Relaxed structures from a DFT study of interstitial Ti in AlN (P63mc)

They can include metastable forms and reference structures, such as a clean host or a free molecule. Learned potentials proposed many of the starting structures, and made any amorphous part.

A periodic cell (Al78N78Ti, charge +4), relaxed in r2SCAN:
157
Lattice="10.8748 2.6908 4.9791 6.2141 5.3816 -9.9581 -1.5535 8.0724 9.9581" pbc="T T T"
Al 7.907 6.424 -7.708
Ti 6.212 5.117 -6.516
N 4.731 6.184 -5.67
N 7.687 6.185 -5.662
N 10.85 6.263 -5.561
Al 9.339 7.185 -4.979
Al 12.4 7.178 -4.971
Al 6.21 7.261 -4.905
Al 4.489 4.425 -4.783
N 6.217 7.15 -3.069
N 9.299 7.158 -3.096
N 12.437 7.177 -3.071
N 15.6 7.224 -3.068
N 7.763 9.865 -3.079
N 10.839 9.869 -3.081
N 4.646 4.488 -2.98
N 7.792 4.479 -2.967
Al 15.381 9.114 -2.73
Al 10.869 6.27 -2.475
Al 13.967 6.266 -2.463
Al 6.237 8.96 -2.492
Al 9.308 8.964 -2.483
Al 12.367 8.972 -2.493
Al 3.069 3.589 -2.43
Al 6.215 3.58 -2.414
Al 4.652 6.29 -2.428
Al 7.777 6.282 -2.419
N 3.103 3.617 -0.559
N 4.66 6.295 -0.557
N 10.858 6.274 -0.58
N 13.95 6.264 -0.57
N 6.259 8.925 -0.617
N 9.325 8.96 -0.588
N 12.434 8.957 -0.601
N 13.994 11.645 -0.583
N 7.788 11.652 -0.582
N 10.88 11.653 -0.588
N 1.573 0.94 -0.547
N 6.214 3.588 -0.539
N 7.773 6.27 -0.55
N 4.657 11.626 -0.409
Al 4.655 9.653 -0.121
Al 6.302 12.609 -0.103
Al 3.178 1.838 -0.039
Al 4.666 4.502 0.029
Al 7.771 4.48 0.044
Al 10.876 4.49 0.04
Al 3.08 7.144 0.028
Al 6.229 7.152 0.037
Al 9.32 7.178 0.028
Al 12.385 7.172 0.016
Al 7.782 9.852 0.007
Al 10.871 9.865 0.005
Al 13.947 9.867 -0.014
Al 9.345 12.555 0.009
Al 12.42 12.552 0.006
Al 4.653 11.497 1.555
N 4.653 9.736 1.794
N -0.007 1.77 1.914
N 3.215 1.86 1.863
N 1.542 4.479 1.924
N 4.669 4.509 1.917
N 7.765 4.492 1.941
N 10.878 4.498 1.947
N 3.088 7.163 1.921
N 6.216 7.178 1.921
N 9.317 7.19 1.918
N 12.422 7.176 1.909
N 13.999 9.835 1.864
N 7.747 9.886 1.905
N 10.871 9.867 1.901
N 12.415 12.548 1.901
N 6.134 12.606 1.913
N 9.293 12.561 1.911
N 15.532 12.544 1.953
Al 3.127 3.642 2.495
Al 6.205 3.59 2.493
Al 9.316 3.613 2.497
Al 1.538 6.283 2.517
Al 4.66 6.292 2.507
Al 7.766 6.296 2.501
Al 10.863 6.302 2.509
Al 3.092 8.946 2.501
Al 6.222 8.957 2.499
Al 9.317 8.979 2.503
Al 12.417 8.966 2.497
Al 7.77 11.65 2.522
Al 13.949 11.63 2.464
Al 10.863 11.651 2.498
Al 9.365 14.346 2.501
Al 12.417 14.331 2.495
N -0.01 3.594 4.408
N 3.079 3.572 4.386
N 6.18 3.58 4.39
N 9.294 3.632 4.431
N 1.542 6.29 4.419
N 4.649 6.288 4.404
N 7.749 6.32 4.395
N 10.866 6.297 4.413
N 3.112 8.997 4.398
N 6.2 9.006 4.393
N 9.317 8.977 4.401
N 12.416 8.964 4.393
N 7.789 11.647 4.413
N 13.934 11.609 4.351
N 10.871 11.655 4.397
N 12.401 14.338 4.405
N 4.656 11.737 4.538
Al 7.687 4.541 4.924
Al 10.869 4.523 4.942
Al 13.887 15.303 4.873
Al 1.556 4.505 4.99
Al 4.636 4.493 4.982
Al 3.103 7.184 4.989
Al 6.192 7.199 4.99
Al 9.308 7.194 4.991
Al 12.417 7.19 5.002
Al 1.541 9.846 5.009
Al 4.658 9.835 5.023
Al 7.779 9.846 5.013
Al 10.87 9.864 4.996
Al 9.35 12.546 5.01
Al 12.416 12.536 4.986
Al 6.378 12.493 5.185
N 7.648 4.558 6.833
N 3.101 7.188 6.884
N 6.189 7.21 6.89
N 9.311 7.177 6.898
N 1.56 9.878 6.909
N 4.663 9.888 6.902
N 7.769 9.872 6.91
N 10.869 9.869 6.899
N 9.325 12.551 6.906
N 12.441 12.569 6.889
N -0.01 7.175 6.959
Al 1.575 6.272 7.467
Al 4.649 6.285 7.47
Al 7.73 6.338 7.474
Al 10.862 6.313 7.489
Al 0.006 8.993 7.477
Al 3.118 8.97 7.483
Al 6.215 8.986 7.505
Al 9.322 8.977 7.502
Al 10.88 11.655 7.498
Al 7.809 11.637 7.561
N 3.131 8.964 9.374
N 6.229 8.97 9.404
N 9.32 8.968 9.414
N 7.776 11.648 9.443
N 10.871 11.656 9.406
Al 9.308 7.188 9.99
Al 4.676 9.864 9.985
Al 7.773 9.858 10.017
Al 10.867 9.867 10.001
N 4.678 9.865 11.878
N 7.78 9.861 11.95
Al 9.324 8.95 12.478

A periodic cell (Al78N78Ti, charge +2, atomic moments summing to 1.6 μB), relaxed in r2SCAN:
157
Lattice="10.8748 2.6908 4.9791 6.2141 5.3816 -9.9581 -1.5535 8.0724 9.9581" pbc="T T T"
Ti 6.214 5.624 -9.102
Al 7.857 6.339 -7.302
N 4.63 6.273 -5.466
N 7.792 6.271 -5.456
N 10.853 6.27 -5.546
Al 12.38 7.173 -4.957
Al 4.661 4.479 -4.922
Al 7.776 4.474 -4.91
Al 6.211 7.184 -4.946
Al 9.338 7.184 -4.91
N 12.427 7.177 -3.056
N 15.539 7.207 -3.103
N 7.779 9.844 -3.073
N 10.874 9.872 -3.075
N 13.966 9.878 -3.065
N 4.668 4.483 -3.04
N 7.776 4.474 -3.022
N 6.214 7.177 -3.049
N 9.339 7.172 -3.024
Al 3.116 3.597 -2.47
Al 6.215 3.583 -2.457
Al 4.662 6.285 -2.466
Al 7.766 6.281 -2.471
Al 13.979 6.282 -2.478
Al 6.22 8.966 -2.473
Al 9.334 8.97 -2.474
Al 12.412 8.98 -2.477
Al 10.882 6.27 -2.443
Al 15.44 9.032 -2.331
N 1.565 0.864 -0.64
N 3.09 3.582 -0.575
N 6.201 3.585 -0.568
N 4.654 6.283 -0.568
N 7.758 6.283 -0.577
N 14.002 6.283 -0.59
N 6.214 8.985 -0.571
N 9.339 8.964 -0.584
N 12.433 8.983 -0.584
N 7.875 11.599 -0.632
N 4.663 11.713 -0.552
N 10.898 11.655 -0.587
N 13.994 11.661 -0.572
N 10.887 6.272 -0.524
Al 6.39 12.447 -0.115
Al 3.108 1.8 0.026
Al 1.557 4.505 0.019
Al 4.65 4.489 0.015
Al 7.742 4.495 0.001
Al 3.107 7.183 0.019
Al 6.205 7.181 0.013
Al 9.304 7.184 -0.014
Al 12.459 7.199 -0.01
Al 7.794 9.829 0.013
Al 4.662 9.867 0.026
Al 10.88 9.866 0.013
Al 12.438 12.548 0.006
Al 9.372 12.555 0.011
Al 10.88 4.489 0.052
Al 13.96 9.884 0.059
N 3.12 1.801 1.92
N 1.541 4.473 1.912
N 4.65 4.49 1.913
N 7.735 4.496 1.899
N 3.103 7.176 1.916
N 6.208 7.185 1.911
N 9.279 7.217 1.875
N 12.473 7.218 1.877
N 4.658 9.867 1.919
N 7.753 9.89 1.908
N 10.869 9.862 1.914
N 13.981 9.884 1.943
N 12.418 12.533 1.904
N 6.21 12.592 1.881
N 9.318 12.559 1.91
N 15.534 12.56 1.936
N 10.876 4.509 2.077
N -0.001 1.759 2.159
Al 9.22 3.535 2.411
Al 10.875 6.46 2.378
Al 3.106 3.599 2.509
Al 6.189 3.589 2.501
Al 1.555 6.272 2.502
Al 4.66 6.283 2.499
Al 7.754 6.291 2.494
Al 3.103 8.961 2.503
Al 6.216 8.969 2.509
Al 9.302 8.999 2.509
Al 12.435 8.998 2.519
Al 10.864 11.649 2.509
Al 7.771 11.67 2.514
Al 13.978 11.668 2.52
Al 9.325 14.349 2.512
Al 12.378 14.312 2.455
Al 4.662 11.61 2.56
Al 10.874 4.622 4.115
N 9.309 3.553 4.338
N 10.874 6.407 4.285
N 0.001 3.6 4.435
N 3.113 3.579 4.408
N 6.222 3.58 4.404
N 1.568 6.272 4.403
N 4.674 6.278 4.396
N 7.78 6.272 4.393
N 3.118 8.972 4.396
N 6.218 8.972 4.407
N 9.306 8.98 4.407
N 12.427 8.985 4.414
N 10.848 11.643 4.409
N 4.665 11.667 4.427
N 7.755 11.665 4.408
N 13.977 11.682 4.42
N 12.319 14.284 4.357
Al 13.81 15.136 4.859
Al 1.562 4.477 4.994
Al 4.663 4.49 4.988
Al 7.764 4.492 4.999
Al 3.125 7.176 4.976
Al 6.222 7.176 4.989
Al 9.312 7.193 4.991
Al 1.578 9.874 4.976
Al 4.668 9.858 5.007
Al 7.763 9.873 5.009
Al 10.863 9.861 5.007
Al 12.391 12.512 5.005
Al 9.309 12.552 5.013
N 0.02 7.138 6.888
N 3.127 7.183 6.874
N 6.225 7.181 6.888
N 9.334 7.166 6.885
N 1.584 9.88 6.874
N 4.67 9.869 6.899
N 7.774 9.871 6.914
N 10.875 9.869 6.912
N 9.322 12.554 6.921
N 12.423 12.561 6.903
Al 1.609 6.243 7.428
Al 0.102 8.915 7.392
Al 4.676 6.281 7.473
Al 7.771 6.293 7.486
Al 10.873 6.273 7.515
Al 3.129 8.968 7.479
Al 6.219 8.969 7.485
Al 9.326 8.961 7.486
Al 7.776 11.656 7.521
Al 10.871 11.658 7.508
N 3.094 8.964 9.379
N 6.207 8.966 9.387
N 9.322 8.963 9.389
N 7.777 11.663 9.446
N 10.872 11.661 9.434
Al 9.325 7.173 9.99
Al 7.764 9.843 9.961
Al 10.886 9.84 9.955
Al 4.649 9.868 9.965
N 7.751 9.827 11.874
N 4.646 9.87 11.861
Al 9.325 8.96 12.448

A periodic cell (Al78N78Ti, atomic moments summing to 1.7 μB), relaxed in r2SCAN:
157
Lattice="10.8748 2.6908 4.9791 6.2141 5.3816 -9.9581 -1.5535 8.0724 9.9581" pbc="T T T"
Ti 6.21 5.392 -9.044
Al 7.692 6.252 -7.386
N 10.839 6.277 -5.572
N 4.645 6.293 -5.507
N 7.763 6.297 -5.509
Al 4.652 4.492 -4.953
Al 7.762 4.496 -4.954
Al 6.205 7.193 -4.953
Al 9.314 7.191 -4.967
Al 12.371 7.174 -4.981
N 15.377 7.094 -3.214
N 4.651 4.493 -3.057
N 7.762 4.491 -3.06
N 6.205 7.193 -3.058
N 9.312 7.181 -3.069
N 12.388 7.172 -3.083
N 7.773 9.851 -3.103
N 10.886 9.87 -3.086
N 14.011 9.857 -3.05
Al 3.102 3.593 -2.478
Al 6.207 3.593 -2.486
Al 4.653 6.292 -2.479
Al 7.758 6.288 -2.486
Al 10.854 6.279 -2.481
Al 13.93 6.257 -2.498
Al 6.214 8.985 -2.48
Al 9.333 8.972 -2.499
Al 12.445 8.969 -2.492
Al 15.6 8.938 -2.405
N 7.907 11.588 -0.689
N 1.536 0.899 -0.589
N 3.094 3.593 -0.576
N 6.204 3.599 -0.588
N 4.654 6.292 -0.578
N 7.755 6.287 -0.588
N 10.875 6.277 -0.579
N 13.981 6.28 -0.595
N 6.211 8.991 -0.578
N 9.34 8.955 -0.604
N 12.433 8.974 -0.593
N 4.661 11.689 -0.589
N 10.907 11.657 -0.606
N 13.997 11.672 -0.591
Al 6.425 12.447 -0.144
Al 3.087 1.794 0.038
Al 4.653 4.495 0.007
Al 7.755 4.495 0.003
Al 10.871 4.489 0.007
Al 3.113 7.208 0.009
Al 6.208 7.191 0.007
Al 9.314 7.174 -0.014
Al 12.436 7.185 -0.013
Al 7.799 9.835 -0.003
Al 4.662 9.9 0.043
Al 10.882 9.864 -0.011
Al 13.97 9.885 0.012
Al 9.374 12.555 -0.008
N -0.004 1.984 1.766
N 6.368 12.48 1.766
N 3.068 1.789 1.93
N 1.563 4.537 1.899
N 4.651 4.493 1.904
N 7.759 4.494 1.903
N 10.87 4.506 1.917
N 3.114 7.207 1.907
N 6.208 7.194 1.906
N 9.303 7.186 1.875
N 12.449 7.199 1.88
N 4.66 9.915 1.936
N 7.788 9.851 1.89
N 10.878 9.865 1.89
N 13.98 9.886 1.912
N 12.437 12.543 1.876
N 9.356 12.554 1.888
N 15.539 12.573 1.904
Al 10.876 6.338 2.418
Al 12.37 14.334 2.416
Al 3.091 3.59 2.49
Al 6.204 3.596 2.491
Al 9.309 3.6 2.485
Al 1.56 6.315 2.495
Al 4.659 6.29 2.488
Al 7.759 6.29 2.49
Al 3.107 9.006 2.494
Al 6.211 8.997 2.495
Al 9.327 8.97 2.486
Al 12.433 8.988 2.491
Al 7.814 11.64 2.48
Al 10.888 11.655 2.485
Al 13.989 11.675 2.499
Al 9.289 14.348 2.486
Al 4.659 11.751 2.575
N 10.876 6.451 4.294
N 12.284 14.28 4.292
N -0.002 3.602 4.384
N 3.112 3.599 4.389
N 6.222 3.588 4.394
N 9.332 3.589 4.39
N 1.555 6.292 4.398
N 4.669 6.285 4.385
N 7.776 6.28 4.394
N 3.103 8.982 4.393
N 6.214 8.975 4.398
N 9.303 9.003 4.383
N 12.437 9.015 4.39
N 10.85 11.649 4.383
N 7.755 11.672 4.386
N 13.984 11.695 4.401
N 4.655 11.656 4.453
Al 10.871 4.737 4.835
Al 13.769 15.136 4.834
Al 1.557 4.486 4.964
Al 4.666 4.494 4.975
Al 7.779 4.484 5.015
Al 3.12 7.189 4.962
Al 6.221 7.181 4.98
Al 9.299 7.23 4.978
Al 12.447 7.238 4.983
Al 1.551 9.873 4.981
Al 4.659 9.861 4.995
Al 7.755 9.887 4.985
Al 10.862 9.873 4.983
Al 12.391 12.528 4.98
Al 9.306 12.56 4.98
N 0.014 7.177 6.893
N 3.134 7.19 6.853
N 6.229 7.179 6.879
N 9.31 7.222 6.872
N 1.549 9.873 6.883
N 4.658 9.865 6.897
N 7.756 9.885 6.887
N 10.865 9.873 6.884
N 12.396 12.539 6.875
N 9.307 12.56 6.884
Al 1.602 6.26 7.394
Al 4.678 6.281 7.456
Al 7.787 6.276 7.468
Al 10.873 6.348 7.459
Al 0 8.979 7.465
Al 3.102 8.973 7.47
Al 6.214 8.97 7.475
Al 9.308 8.995 7.478
Al 7.758 11.67 7.483
Al 10.855 11.658 7.477
N 3.088 8.969 9.371
N 6.207 8.979 9.379
N 9.317 8.985 9.381
N 7.761 11.669 9.385
N 10.868 11.665 9.38
Al 6.23 7.174 9.943
Al 4.64 9.879 9.946
Al 9.326 7.187 9.961
Al 7.76 9.876 9.965
Al 10.875 9.874 9.963
N 4.622 9.882 11.836
N 7.747 9.868 11.875
Al 9.319 8.979 12.443

A periodic cell (Al78N78Ti, charge -1, atomic moments summing to 0.8 μB), relaxed in r2SCAN:
157
Lattice="10.8748 2.6908 4.9791 6.2141 5.3816 -9.9581 -1.5535 8.0724 9.9581" pbc="T T T"
Ti 6.215 5.387 -9.057
Al 7.673 6.241 -7.393
N 10.84 6.274 -5.572
N 4.643 6.291 -5.521
N 7.769 6.298 -5.506
Al 4.652 4.492 -4.97
Al 7.761 4.493 -4.969
Al 6.202 7.189 -4.97
Al 9.314 7.19 -4.971
Al 12.374 7.17 -4.982
N 15.356 7.041 -3.21
N 4.65 4.491 -3.066
N 7.76 4.49 -3.067
N 6.203 7.192 -3.066
N 9.309 7.181 -3.07
N 12.377 7.163 -3.085
N 7.773 9.853 -3.101
N 10.887 9.867 -3.085
N 14.014 9.851 -3.055
Al 3.103 3.591 -2.481
Al 6.206 3.591 -2.496
Al 13.922 6.244 -2.497
Al 4.653 6.289 -2.488
Al 7.754 6.287 -2.496
Al 10.847 6.277 -2.484
Al 6.212 8.983 -2.483
Al 9.332 8.972 -2.5
Al 12.455 8.961 -2.498
Al 15.64 8.91 -2.448
N 7.893 11.594 -0.688
N 1.55 0.919 -0.602
N 3.102 3.6 -0.579
N 6.205 3.598 -0.595
N 4.657 6.29 -0.584
N 7.753 6.285 -0.594
N 10.87 6.276 -0.582
N 13.973 6.272 -0.591
N 6.21 8.985 -0.58
N 9.335 8.956 -0.604
N 12.43 8.971 -0.596
N 4.647 11.666 -0.6
N 10.902 11.656 -0.607
N 13.995 11.669 -0.595
Al 6.407 12.459 -0.117
Al 3.084 1.797 0.04
Al 1.572 4.54 0.006
Al 4.656 4.495 0.006
Al 7.755 4.494 -0.001
Al 10.867 4.487 0.005
Al 3.114 7.201 0.008
Al 6.207 7.189 0.006
Al 9.31 7.173 -0.018
Al 12.434 7.182 -0.015
Al 7.791 9.841 -0.003
Al 4.656 9.9 0.044
Al 10.881 9.863 -0.013
Al 13.975 9.878 0
Al 9.364 12.556 -0.006
N 0.03 2.022 1.77
N 6.396 12.468 1.775
N 3.077 1.789 1.932
N 4.655 4.492 1.904
N 7.76 4.491 1.898
N 10.87 4.502 1.907
N 1.572 4.553 1.901
N 3.118 7.208 1.907
N 6.212 7.191 1.904
N 9.305 7.181 1.871
N 12.446 7.196 1.877
N 7.795 9.842 1.892
N 4.665 9.906 1.937
N 10.88 9.861 1.888
N 13.979 9.882 1.905
N 9.368 12.55 1.89
N 12.44 12.54 1.872
N 15.537 12.567 1.898
Al 10.876 6.329 2.421
Al 12.376 14.332 2.418
Al 3.09 3.587 2.487
Al 6.206 3.592 2.489
Al 9.312 3.595 2.494
Al 1.563 6.322 2.496
Al 4.661 6.289 2.485
Al 7.762 6.285 2.489
Al 3.109 9.01 2.491
Al 6.213 8.998 2.494
Al 9.331 8.963 2.485
Al 12.435 8.983 2.49
Al 7.821 11.636 2.482
Al 10.893 11.652 2.486
Al 13.99 11.671 2.498
Al 9.29 14.345 2.485
Al 4.657 11.774 2.565
N 10.874 6.45 4.291
N 12.28 14.274 4.288
N 0.001 3.61 4.388
N 3.114 3.601 4.389
N 6.22 3.585 4.391
N 9.33 3.585 4.384
N 1.555 6.294 4.399
N 4.669 6.284 4.383
N 7.776 6.276 4.391
N 3.103 8.978 4.391
N 6.216 8.969 4.398
N 9.305 8.998 4.382
N 12.438 9.01 4.388
N 10.853 11.643 4.383
N 7.763 11.664 4.392
N 13.981 11.68 4.399
N 4.655 11.647 4.456
Al 10.897 4.736 4.862
Al 13.777 15.11 4.861
Al 1.558 4.487 4.966
Al 4.669 4.491 4.975
Al 7.791 4.472 5.014
Al 3.12 7.187 4.963
Al 6.223 7.175 4.98
Al 9.301 7.223 4.977
Al 1.551 9.869 4.98
Al 4.66 9.858 4.992
Al 7.757 9.882 4.984
Al 10.864 9.867 4.982
Al 12.395 12.525 4.983
Al 9.309 12.557 4.979
N 0.008 7.177 6.888
N 3.132 7.186 6.854
N 6.231 7.174 6.878
N 9.308 7.229 6.87
N 1.552 9.872 6.877
N 4.658 9.86 6.896
N 7.753 9.883 6.886
N 10.861 9.869 6.883
N 12.384 12.52 6.878
N 9.304 12.557 6.883
Al 1.593 6.264 7.4
Al 4.678 6.277 7.455
Al 7.796 6.264 7.462
Al 10.878 6.357 7.461
Al 0.001 8.981 7.47
Al 3.101 8.97 7.472
Al 6.213 8.965 7.472
Al 9.305 8.993 7.477
Al 7.753 11.669 7.476
Al 10.848 11.65 7.478
N 3.092 8.971 9.37
N 6.206 8.976 9.375
N 9.314 8.984 9.379
N 7.757 11.667 9.377
N 10.863 11.662 9.38
Al 6.229 7.171 9.939
Al 4.64 9.879 9.945
Al 9.324 7.184 9.958
Al 7.758 9.875 9.962
Al 10.871 9.872 9.964
N 4.626 9.879 11.834
N 7.747 9.866 11.864
Al 9.315 8.973 12.45

A periodic cell (Al78N78Ti, charge +1, atomic moments summing to 2.2 μB), relaxed in r2SCAN:
157
Lattice="10.8748 2.6908 4.9791 6.2141 5.3816 -9.9581 -1.5535 8.0724 9.9581" pbc="T T T"
Al 7.778 6.273 -7.449
N 4.664 6.176 -5.613
N 7.786 6.268 -5.555
N 10.878 6.275 -5.563
Al 4.661 4.438 -4.972
Al 9.335 7.177 -4.969
Al 12.429 7.167 -4.974
Al 6.262 7.147 -4.919
N 4.661 4.485 -3.079
N 7.77 4.481 -3.072
N 15.535 7.02 -3.148
N 6.224 7.17 -3.056
N 9.328 7.176 -3.07
N 12.435 7.17 -3.071
N 7.777 9.868 -3.073
N 10.883 9.872 -3.072
N 13.996 9.869 -3.055
Al 15.538 8.727 -2.619
Al 3.115 3.579 -2.496
Al 6.212 3.598 -2.482
Al 13.957 6.222 -2.486
Al 4.665 6.273 -2.479
Al 7.784 6.27 -2.472
Al 10.876 6.272 -2.481
Al 6.226 8.968 -2.479
Al 9.327 8.967 -2.48
Al 12.424 8.961 -2.469
Ti 15.537 10.762 -1.6
N 1.555 0.895 -0.578
N 3.131 3.58 -0.604
N 6.223 3.594 -0.585
N 4.669 6.278 -0.585
N 7.777 6.273 -0.577
N 10.874 6.271 -0.581
N 13.974 6.256 -0.59
N 6.225 8.962 -0.586
N 9.322 8.963 -0.584
N 12.415 8.957 -0.574
N 4.677 11.645 -0.602
N 7.763 11.657 -0.584
N 10.85 11.663 -0.593
N 13.892 11.707 -0.636
Al 1.602 4.507 -0.059
Al 3.111 1.793 0.003
Al 4.675 4.484 0.001
Al 7.775 4.482 0.013
Al 10.875 4.479 0.011
Al 3.117 7.182 -0.006
Al 6.225 7.171 0.007
Al 9.327 7.173 0.014
Al 12.427 7.16 0.009
Al 4.669 9.854 -0.006
Al 7.774 9.864 0.006
Al 10.864 9.869 0.005
Al 6.216 12.553 0.004
Al 9.307 12.561 0.008
Al 13.941 9.839 0.055
N 1.689 4.557 1.83
N -0.009 1.798 1.923
N 3.106 1.8 1.906
N 4.698 4.484 1.897
N 7.785 4.481 1.918
N 10.876 4.482 1.916
N 3.131 7.192 1.888
N 6.231 7.168 1.909
N 9.329 7.171 1.918
N 12.432 7.172 1.912
N 4.679 9.841 1.888
N 7.778 9.867 1.904
N 10.872 9.868 1.902
N 13.984 9.866 1.917
N 6.209 12.556 1.906
N 9.317 12.56 1.906
N 12.42 12.554 1.899
N 15.539 12.553 1.917
Al 3.167 3.591 2.493
Al 6.234 3.585 2.499
Al 9.329 3.581 2.502
Al 1.588 6.322 2.487
Al 4.669 6.277 2.476
Al 7.778 6.273 2.5
Al 10.881 6.275 2.501
Al 3.118 8.971 2.485
Al 6.23 8.964 2.48
Al 9.325 8.967 2.496
Al 12.421 8.971 2.489
Al 4.688 11.61 2.489
Al 7.77 11.659 2.495
Al 10.867 11.659 2.494
Al 13.975 11.664 2.495
Al 9.322 14.35 2.496
Al 12.417 14.345 2.483
N 0.092 3.634 4.345
N 3.132 3.589 4.39
N 6.227 3.583 4.403
N 9.326 3.568 4.419
N 1.563 6.291 4.382
N 4.647 6.272 4.372
N 7.76 6.28 4.418
N 10.892 6.281 4.419
N 3.11 8.971 4.385
N 6.217 8.984 4.374
N 9.322 8.963 4.4
N 12.434 8.988 4.376
N 4.669 11.645 4.384
N 7.771 11.656 4.393
N 10.869 11.654 4.39
N 13.983 11.663 4.386
N 12.412 14.332 4.375
Al 6.176 7.197 4.92
Al 13.981 15.191 4.922
Al 1.596 4.506 4.989
Al 4.675 4.487 4.984
Al 7.771 4.478 4.983
Al 10.882 4.478 4.981
Al 3.108 7.184 4.977
Al 9.325 7.176 4.979
Al 1.549 9.849 4.982
Al 4.66 9.862 4.98
Al 7.769 9.866 4.982
Al 10.875 9.865 4.981
Al 6.219 12.545 4.987
Al 12.422 12.543 4.979
Al 9.321 12.553 4.985
N 6.082 7.249 6.81
N -0.003 7.175 6.879
N 3.077 7.184 6.875
N 9.321 7.158 6.9
N 10.875 9.848 6.882
N 1.546 9.861 6.878
N 4.639 9.888 6.877
N 7.763 9.858 6.886
N 12.418 12.521 6.877
N 9.32 12.551 6.886
Al 7.56 6.395 7.339
Al 11.085 6.395 7.338
Al 1.542 6.28 7.477
Al 4.602 6.283 7.471
Al 0 8.965 7.476
Al 3.097 8.975 7.472
Al 6.181 9.014 7.473
Al 9.318 8.97 7.488
Al 10.865 11.643 7.472
Al 7.768 11.657 7.476
N 3.105 8.971 9.371
N 6.199 8.984 9.368
N 9.318 8.981 9.382
N 7.769 11.659 9.376
N 10.869 11.654 9.371
Al 6.171 7.195 9.964
Al 9.323 7.22 10.013
Al 4.65 9.877 9.964
Al 7.758 9.871 9.967
Al 10.88 9.867 9.962
N 4.656 9.869 11.862
N 7.765 9.861 11.87
Al 9.326 8.971 12.448

A periodic cell (Al78N78Ti, charge +3, atomic moments summing to 0.8 μB), relaxed in r2SCAN:
157
Lattice="10.8748 2.6908 4.9791 6.2141 5.3816 -9.9581 -1.5535 8.0724 9.9581" pbc="T T T"
Al 7.926 6.408 -7.608
Ti 6.212 5.011 -6.572
N 4.691 6.208 -5.637
N 7.733 6.209 -5.63
N 10.86 6.264 -5.555
Al 9.326 7.173 -4.973
Al 12.403 7.177 -4.965
Al 6.213 7.209 -4.929
Al 4.508 4.447 -4.783
N 6.219 7.143 -3.069
N 9.307 7.16 -3.083
N 12.434 7.176 -3.064
N 15.561 7.221 -3.099
N 7.768 9.86 -3.075
N 10.845 9.869 -3.075
N 4.64 4.488 -2.967
N 7.803 4.479 -2.957
Al 15.372 9.099 -2.637
Al 10.871 6.27 -2.47
Al 13.971 6.271 -2.461
Al 6.24 8.947 -2.497
Al 9.314 8.961 -2.479
Al 12.373 8.971 -2.484
Al 3.074 3.586 -2.426
Al 6.217 3.58 -2.426
Al 4.655 6.29 -2.427
Al 7.779 6.282 -2.42
N 1.573 0.936 -0.561
N 3.104 3.61 -0.552
N 10.864 6.271 -0.575
N 13.957 6.266 -0.564
N 6.262 8.924 -0.617
N 9.328 8.959 -0.581
N 12.43 8.957 -0.59
N 7.797 11.648 -0.586
N 13.994 11.643 -0.574
N 10.883 11.651 -0.583
N 6.217 3.587 -0.542
N 4.662 6.294 -0.55
N 7.777 6.27 -0.544
N 4.662 11.628 -0.413
Al 4.66 9.661 -0.121
Al 6.316 12.612 -0.088
Al 3.165 1.829 -0.023
Al 1.544 4.49 0.031
Al 4.668 4.497 0.028
Al 7.775 4.477 0.04
Al 10.882 4.487 0.039
Al 3.082 7.144 0.032
Al 6.232 7.152 0.04
Al 9.325 7.175 0.032
Al 12.394 7.171 0.021
Al 7.785 9.852 0.009
Al 10.875 9.862 0.012
Al 13.967 9.853 -0.006
Al 12.426 12.547 0.012
Al 9.349 12.552 0.015
Al 4.659 11.511 1.556
N 4.657 9.74 1.792
N -0.002 1.747 1.937
N 3.213 1.857 1.872
N 1.545 4.474 1.931
N 4.674 4.508 1.919
N 7.77 4.49 1.937
N 10.881 4.494 1.94
N 3.092 7.163 1.926
N 6.22 7.179 1.925
N 9.322 7.185 1.925
N 12.422 7.172 1.916
N 13.994 9.836 1.88
N 7.753 9.883 1.909
N 10.873 9.864 1.91
N 12.419 12.546 1.906
N 6.184 12.603 1.882
N 9.307 12.558 1.917
N 15.535 12.543 1.958
Al 3.133 3.636 2.501
Al 6.212 3.59 2.497
Al 9.321 3.61 2.497
Al 1.542 6.277 2.522
Al 4.664 6.291 2.51
Al 7.769 6.292 2.505
Al 10.867 6.293 2.518
Al 3.099 8.951 2.505
Al 6.222 8.961 2.505
Al 9.319 8.976 2.509
Al 12.42 8.963 2.504
Al 10.868 11.649 2.505
Al 13.953 11.627 2.469
Al 7.774 11.654 2.523
Al 9.368 14.346 2.507
Al 12.42 14.331 2.496
N -0.005 3.579 4.418
N 3.091 3.571 4.393
N 6.19 3.581 4.395
N 9.3 3.63 4.418
N 1.547 6.283 4.423
N 4.655 6.285 4.407
N 7.753 6.314 4.4
N 10.868 6.284 4.423
N 3.119 8.991 4.402
N 6.202 9.001 4.4
N 9.318 8.972 4.409
N 12.417 8.959 4.403
N 7.788 11.648 4.419
N 13.936 11.609 4.357
N 10.875 11.652 4.404
N 12.4 14.337 4.401
N 4.66 11.717 4.621
Al 7.704 4.533 4.939
Al 13.881 15.306 4.888
Al 1.558 4.491 4.992
Al 4.643 4.489 4.988
Al 10.873 4.505 4.972
Al 3.107 7.181 4.992
Al 6.198 7.196 4.995
Al 9.312 7.186 4.999
Al 1.55 9.85 5.01
Al 4.661 9.845 5.038
Al 7.777 9.849 5.017
Al 10.871 9.861 5.002
Al 9.348 12.546 5.012
Al 12.419 12.539 4.99
Al 6.366 12.516 5.183
N 7.657 4.554 6.842
N 3.105 7.184 6.887
N 6.194 7.205 6.895
N 9.317 7.169 6.905
N 1.564 9.874 6.91
N 4.666 9.873 6.923
N 7.774 9.866 6.916
N 10.873 9.864 6.905
N 9.33 12.549 6.911
N 12.442 12.567 6.893
N -0.006 7.171 6.955
Al 1.577 6.267 7.468
Al 4.653 6.282 7.476
Al 7.735 6.33 7.483
Al 10.867 6.292 7.5
Al 0.007 8.989 7.478
Al 3.117 8.965 7.491
Al 6.218 8.981 7.513
Al 9.326 8.968 7.507
Al 10.885 11.653 7.5
Al 7.81 11.636 7.56
N 3.127 8.961 9.383
N 6.232 8.966 9.411
N 9.325 8.96 9.417
N 7.782 11.642 9.444
N 10.878 11.652 9.407
Al 9.316 7.175 9.994
Al 4.676 9.863 9.984
Al 7.778 9.853 10.019
Al 10.872 9.862 10.002
N 4.681 9.866 11.878
N 7.785 9.857 11.947
Al 9.328 8.949 12.487
